Monoclinic BaPbF2ClI from first principles

This crystal was modelled from Ba2F2BrI (P4mm) by replacing Br by Cl, then making a 2 + 2 superlattice of Ba and Sr (100) planes (on the ordered crystal's own axes), then replacing Sr by Pb.

Method
We optimised the atoms and lattice with plane-wave PBEsol, keeping the symmetry. We then ran the hybrid HSE03 on the result. For comparison we relaxed it with the machine-learned potential SevenNet-l3i5+D3(BJ).

Computing times, on virtual CPUs of a shared Intel Xeon (Granite Rapids) server
Method | k-points | One run
PBEsol | 6×3×3 | 78 s on 1 CPU
HSE03 | 4×2×2 | 9 min on 1 CPU
SevenNet-l3i5+D3(BJ) | n/a | under 1 s on 1 CPU
One run is the wall time to compute the 12-atom cell from scratch, at fixed geometry with those k-points, plus any analysis of its bands, orbitals and charges, which differs between methods.

Spin-orbit coupling is left out of the properties listed below, though the crystal holds I and Pb. The formation energy's elemental references include the I2 molecule.

Structure
The crystal is monoclinic (Pm). Its primitive cell in POSCAR format:
BaPbF2ClI
1.0
4.2692 0 0
0 8.0583 -0.0158
0 -0.0165 8.5209
F Cl I Pb Ba
4 2 2 2 2
Direct
0 0.9923 0.258
0 0.9903 0.7439
0.5 0.9918 0.005
0.5 0.9918 0.4936
0.5 0.6892 0.2611
0.5 0.6842 0.7387
0 0.3622 0.0142
0 0.3726 0.4867
0.5 0.159 0.2559
0 0.7998 0.4952
0.5 0.1656 0.7473
0 0.8012 0.0005

Stability
At 0 K, PBEsol finds a vibration that is very soft or unstable.

Properties
Property | Method and value
Band gap (eV) | PBEsol gives 3.34, HSE03 gives 4.21
Formation energy (eV/atom) | PBEsol gives −2.420, SevenNet-l3i5+D3(BJ) gives −2.519
Volume per atom (Å³) | PBEsol gives 24.43, SevenNet-l3i5+D3(BJ) gives 25.27
Harmonic-mean electron mass (m_e) | PBEsol gives 0.809

In PBEsol the gap is nearly direct in this ordered cell; the valence edge is mainly I p; the conduction edge is mainly Pb p.